Relaxed structures: TiTaRu6

One point defect at a time was put into TiTaRu6: Ta vacancy; Ru-on-Ta antisite; C interstitial. The perfect cell has 32 atoms. Its lattice was held, and the atoms relaxed.

TiTaRu6 (P4/mmm), relaxed in r2SCAN:
{"group": "P4/mmm", "cell": {"a": 3.836, "c": 7.773}, "sites": [["Ru", "1b", 0, 0, 0.5], ["Ru", "1c", 0.5, 0.5, 0], ["Ru", "4i", 0, 0.5, 0.2537], ["Ta", "1a", 0, 0, 0], ["Ti", "1d", 0.5, 0.5, 0.5]]}

TiTaRu6 (P4/mmm), relaxed in PBEsol:
{"group": "P4/mmm", "cell": {"a": 3.819, "c": 7.727}, "sites": [["Ru", "1b", 0, 0, 0.5], ["Ru", "1c", 0.5, 0.5, 0], ["Ru", "4i", 0, 0.5, 0.2539], ["Ta", "1a", 0, 0, 0], ["Ti", "1d", 0.5, 0.5, 0.5]]}

TiTaRu6 (P4/mmm), relaxed in r2SCAN+SOC:
{"group": "P4/mmm", "cell": {"a": 3.836, "c": 7.774}, "sites": [["Ru", "1b", 0, 0, 0.5], ["Ru", "1c", 0.5, 0.5, 0], ["Ru", "4i", 0, 0.5, 0.2536], ["Ta", "1a", 0, 0, 0], ["Ti", "1d", 0.5, 0.5, 0.5]]}

A neutral Ta vacancy in TiTaRu6 (P4/mmm), 32-atom cell, relaxed in r2SCAN:
{"group": "I4/mmm", "cell": {"a": 7.672, "c": 15.546}, "sites": [["Ru", "4d", 0, 0.5, 0.25], ["Ru", "4e", 0, 0, 0.2536], ["Ru", "8h", 0.2455, 0.2455, 0], ["Ru", "16n", 0, 0.2385, 0.1224], ["Ru", "16n", 0, 0.2512, 0.3741], ["Ta", "2b", 0, 0, 0.5], ["Ta", "4c", 0, 0.5, 0], ["Ti", "8f", 0.25, 0.25, 0.25]]}

A neutral Ta vacancy in TiTaRu6 (P4/mmm), 32-atom cell, relaxed in PBEsol:
{"group": "I4/mmm", "cell": {"a": 7.639, "c": 15.455}, "sites": [["Ru", "4d", 0, 0.5, 0.25], ["Ru", "4e", 0, 0, 0.2533], ["Ru", "8h", 0.2443, 0.2443, 0], ["Ru", "16n", 0, 0.2401, 0.1232], ["Ru", "16n", 0, 0.2511, 0.3742], ["Ta", "2b", 0, 0, 0.5], ["Ta", "4c", 0, 0.5, 0], ["Ti", "8f", 0.25, 0.25, 0.25]]}

A neutral Ta vacancy in TiTaRu6 (P4/mmm), 32-atom cell, relaxed in r2SCAN+SOC:
{"group": "I4/mmm", "cell": {"a": 7.672, "c": 15.548}, "sites": [["Ru", "4d", 0, 0.5, 0.25], ["Ru", "4e", 0, 0, 0.2535], ["Ru", "8h", 0.2454, 0.2454, 0], ["Ru", "16n", 0, 0.2386, 0.1224], ["Ru", "16n", 0, 0.2511, 0.3741], ["Ta", "2b", 0, 0, 0.5], ["Ta", "4c", 0, 0.5, 0], ["Ti", "8f", 0.25, 0.25, 0.25]]}

A neutral Ru-on-Ta antisite in TiTaRu6 (P4/mmm), 32-atom cell, relaxed in r2SCAN:
{"group": "I4/mmm", "cell": {"a": 7.672, "c": 15.546}, "sites": [["Ru", "2a", 0, 0, 0], ["Ru", "4d", 0, 0.5, 0.25], ["Ru", "4e", 0, 0, 0.2539], ["Ru", "8h", 0.245, 0.245, 0], ["Ru", "16n", 0, 0.2455, 0.124], ["Ru", "16n", 0, 0.252, 0.3745], ["Ta", "2b", 0, 0, 0.5], ["Ta", "4c", 0, 0.5, 0], ["Ti", "8f", 0.25, 0.25, 0.25]]}

A neutral Ru-on-Ta antisite in TiTaRu6 (P4/mmm), 32-atom cell, relaxed in PBEsol:
{"group": "I4/mmm", "cell": {"a": 7.639, "c": 15.455}, "sites": [["Ru", "2a", 0, 0, 0], ["Ru", "4d", 0, 0.5, 0.25], ["Ru", "4e", 0, 0, 0.2535], ["Ru", "8h", 0.2451, 0.2451, 0], ["Ru", "16n", 0, 0.2457, 0.1242], ["Ru", "16n", 0, 0.2517, 0.3742], ["Ta", "2b", 0, 0, 0.5], ["Ta", "4c", 0, 0.5, 0], ["Ti", "8f", 0.25, 0.25, 0.25]]}

A neutral Ru-on-Ta antisite in TiTaRu6 (P4/mmm), 32-atom cell, relaxed in r2SCAN+SOC:
{"group": "I4/mmm", "cell": {"a": 7.672, "c": 15.548}, "sites": [["Ru", "2a", 0, 0, 0], ["Ru", "4d", 0, 0.5, 0.25], ["Ru", "4e", 0, 0, 0.254], ["Ru", "8h", 0.245, 0.245, 0], ["Ru", "16n", 0, 0.2455, 0.124], ["Ru", "16n", 0, 0.252, 0.3746], ["Ta", "2b", 0, 0, 0.5], ["Ta", "4c", 0, 0.5, 0], ["Ti", "8f", 0.25, 0.25, 0.25]]}

A neutral C interstitial in TiTaRu6 (P4/mmm), 32-atom cell, relaxed in r2SCAN:
{"group": "I4mm", "cell": {"a": 7.672, "c": 15.546}, "sites": [["C", "2a", 0, 0, 0.3716], ["Ru", "2a", 0, 0, 0.2444], ["Ru", "2a", 0, 0, 0.7497], ["Ru", "4b", 0, 0.5, 0.2491], ["Ru", "8c", 0.2473, 0.2473, 0.0012], ["Ru", "8d", 0, 0.2485, 0.1235], ["Ru", "8d", 0, 0.2497, 0.8769], ["Ru", "8d", 0, 0.2524, 0.6238], ["Ru", "8d", 0, 0.2613, 0.3757], ["Ta", "8c", 0.2452, 0.2452, 0.7487], ["Ti", "2a", 0, 0, 0], ["Ti", "2a", 0, 0, 0.51], ["Ti", "4b", 0, 0.5, 0.0007]]}

A neutral C interstitial in TiTaRu6 (P4/mmm), 32-atom cell, relaxed in PBEsol:
{"group": "I4mm", "cell": {"a": 7.639, "c": 15.455}, "sites": [["C", "2a", 0, 0, 0.3713], ["Ru", "2a", 0, 0, 0.2439], ["Ru", "2a", 0, 0, 0.7498], ["Ru", "4b", 0, 0.5, 0.249], ["Ru", "8c", 0.2478, 0.2478, 0.0011], ["Ru", "8d", 0, 0.2489, 0.1232], ["Ru", "8d", 0, 0.2497, 0.8772], ["Ru", "8d", 0, 0.2519, 0.6237], ["Ru", "8d", 0, 0.2614, 0.3761], ["Ta", "8c", 0.2457, 0.2457, 0.7489], ["Ti", "2a", 0, 0, 0.0003], ["Ti", "2a", 0, 0, 0.5089], ["Ti", "4b", 0, 0.5, 0.001]]}

A neutral C interstitial in TiTaRu6 (P4/mmm), 32-atom cell, relaxed in r2SCAN+SOC:
{"group": "I4mm", "cell": {"a": 7.672, "c": 15.548}, "sites": [["C", "2a", 0, 0, 0.3716], ["Ru", "2a", 0, 0, 0.2444], ["Ru", "2a", 0, 0, 0.7496], ["Ru", "4b", 0, 0.5, 0.2491], ["Ru", "8c", 0.2473, 0.2473, 0.0012], ["Ru", "8d", 0, 0.2484, 0.1236], ["Ru", "8d", 0, 0.2498, 0.8769], ["Ru", "8d", 0, 0.2524, 0.6238], ["Ru", "8d", 0, 0.2613, 0.3757], ["Ta", "8c", 0.2452, 0.2452, 0.7487], ["Ti", "2a", 0, 0, 0], ["Ti", "2a", 0, 0, 0.5101], ["Ti", "4b", 0, 0.5, 0.0007]]}
